Relaxed structures: InZrCN

Films of InZrCN with (110) faces were cut to different thicknesses. Each has the bulk's composition, and bare surfaces. Indices refer to the conventional cell of the ordered crystal (P4/mmm). The in-plane lattice was held at the bulk's, and all atoms relaxed.

The (110) surface of InZrCN (P4/mmm), 4.6 Å film, relaxed in PBE (VASP):
8
Lattice="4.9484 0 0 0 4.6265 0 0 0 15.3168" pbc="T T F"
C 2.474 2.313 6.382
In 2.474 0 6.479
Zr 0 2.313 6.578
N 0 0 6.721
N 0 2.313 8.596
Zr 0 0 8.739
In 2.474 2.313 8.838
C 2.474 0 8.935

The (110) surface of InZrCN (P4/mmm), 7.0 Å film, relaxed in PBE (VASP):
12
Lattice="4.9484 0 0 0 4.6265 0 0 0 17.6336" pbc="T T F"
In 2.474 0 6.418
C 2.474 2.313 6.391
N 0 0 6.632
Zr 0 2.313 6.645
Zr 0 0 8.817
C 2.474 0 8.817
N 0 2.313 8.817
In 2.474 2.313 8.817
N 0 0 11.002
Zr 0 2.313 10.989
In 2.474 0 11.215
C 2.474 2.313 11.243

The (110) surface of InZrCN (P4/mmm), 9.3 Å film, relaxed in PBE (VASP):
16
Lattice="4.9484 0 0 0 4.6265 0 0 0 19.9504" pbc="T T F"
In 2.474 0 6.355
C 2.474 2.313 6.39
N 0 0 6.655
Zr 0 2.313 6.669
N 0 2.313 8.748
Zr 0 0 8.816
In 2.474 2.313 8.761
C 2.474 0 8.884
Zr 0 2.313 11.134
C 2.474 2.313 11.066
N 0 0 11.203
In 2.474 0 11.19
Zr 0 0 13.282
N 0 2.313 13.295
C 2.474 0 13.56
In 2.474 2.313 13.595
